Tetragonal Cd2La2Sb2N from first principles

This crystal was derived from Mg2La2Sb2N (I4/mmm) by replacing Mg by Cd.

Our DFT code relaxed the cell in r2SCAN, with our DFT code's soft PAW datasets, plane waves to 500 eV, Gaussian smearing of 0.1 eV. A copy was also relaxed with the hybrid HSE06 (our DFT code) and PBEsol (our DFT code).

Computing times, on virtual CPUs of a shared AMD EPYC server
Method | k-points | One run
r2SCAN (our DFT code) | 8×8×8 | 77 s on 1 CPU
r2SCAN (VASP) | 8×8×8 | not given
PBEsol (our DFT code) | 8×8×8 | 46 s on 1 CPU
r2SCAN+D3(BJ) (our DFT code) | 8×8×8 | 45 s on 1 CPU
mBEEF (VASP) | 8×8×8 | not given
HSE06 (our DFT code) | 7×7×7 | 38 s on 8 CPUs
One run is the wall time to compute the 7-atom cell from scratch, at fixed geometry with those k-points, plus any analysis of its bands, orbitals and charges, which differs between methods.

A machine-learned potential finds that this structure, once disturbed, distorts and gains at least 25 meV per atom. HSE06 tends to make a metal's bands too wide and its moments too large, so a GGA is often nearer to measurement. The density of states is a broadened average over interpolated bands, and can be 20% or more from the value at the Fermi level itself.

The crystal is tetragonal (I4/mmm). Its primitive cell in POSCAR format:
Cd2La2Sb2N
1.0
0 -4.7465 0
-4.7465 0 0
2.3733 -2.3733 -8.067
N Cd Sb La
1 2 2 2
Direct
0 0 0
0.5 0 0
0 0.5 0
0.3624 0.6376 0.2752
0.6376 0.3624 0.7248
0.1485 0.8515 0.7029
0.8515 0.1485 0.2971

Property | Method and value
Formation energy (eV/atom) | r2SCAN gives −0.805, HSE06 gives −0.746, PBEsol gives −0.675
Volume per atom (Å³) | r2SCAN gives 25.96, HSE06 gives 25.71, PBEsol gives 24.92
Bulk modulus (GPa) | HSE06 gives 58, PBEsol gives 61
Density of states at E_F (states/eV per atom) | r2SCAN gives 0.36, HSE06 gives 0.33, PBEsol gives 0.38
Shear modulus (GPa) | HSE06 gives 31, PBEsol gives 30
Debye temperature from elasticity (K) | HSE06 gives 237, PBEsol gives 232

It has no band gap in r2SCAN. It has none in HSE06 either. The machine-learned potential PET-OMAD-S disagrees on the Debye temperature from elasticity, giving 163 K.

At 0 K, PBEsol finds no imaginary vibration at the zone centre, though the machine-learned potential PET-OMAD-S finds a vibration that is very soft or unstable.